Relaxed structures: TaNbAsP

Films of TaNbAsP with (010) faces were cut to different thicknesses. Each has the bulk's composition, and bare surfaces. Indices refer to the conventional cell of the ordered crystal (Pc). The in-plane lattice was held at the bulk's, and all atoms relaxed.

The (010) surface of TaNbAsP (Pc), 4.8 Å film, relaxed in PBE (GPAW):
8
Lattice="6.2615 0 0 -1.8565 4.4546 0 0 0 16.6353" pbc="T T F"
As 4.031 0.231 6.262
Ta 2.309 2.116 7.069
P -0.097 2.767 7.327
Nb 6.187 0.077 7.795
Nb 3.056 0.077 8.841
P 3.034 2.767 9.308
Ta -0.822 2.116 9.566
As 0.9 0.231 10.374

The (010) surface of TaNbAsP (Pc), 9.6 Å film, relaxed in PBE (GPAW):
16
Lattice="6.2615 0 0 -1.8565 4.4546 0 0 0 21.453" pbc="T T F"
As 4.048 0.282 6.268
Ta 2.263 2.141 6.834
P -0.098 2.592 7.609
Nb 6.218 0.004 7.793
Nb 1.266 4.446 8.833
P 3.058 2.659 9.026
Ta -0.922 2.292 10.035
As 0.907 0.419 10.155
As 4.038 0.419 11.298
Ta 2.209 2.292 11.418
P -0.073 2.659 12.427
Nb 4.396 4.446 12.62
Nb 3.087 0.004 13.66
P 3.033 2.592 13.844
Ta -0.867 2.141 14.619
As 0.918 0.282 15.185

The (010) surface of TaNbAsP (Pc), 14.5 Å film, relaxed in PBE (GPAW):
24
Lattice="6.2615 0 0 -1.8565 4.4546 0 0 0 26.2707" pbc="T T F"
As 4.047 0.276 6.269
Ta 2.266 2.136 6.83
P -0.092 2.574 7.635
Nb 4.372 4.436 7.779
Nb 1.273 4.439 8.833
P 3.074 2.649 9.018
As 0.902 0.41 10.136
Ta -0.918 2.282 10.07
As 4.013 0.407 11.306
Ta 2.185 2.28 11.383
P -0.07 2.601 12.512
Nb 4.402 4.445 12.563
Nb 1.271 4.445 13.708
P 3.061 2.601 13.759
Ta -0.946 2.28 14.887
As 0.883 0.407 14.965
As 4.032 0.41 16.134
Ta 2.213 2.282 16.2
P -0.056 2.649 17.252
Nb 4.404 4.439 17.438
Nb 1.241 4.436 18.492
P 3.039 2.574 18.636
Ta -0.864 2.136 19.441
As 0.916 0.276 20.002
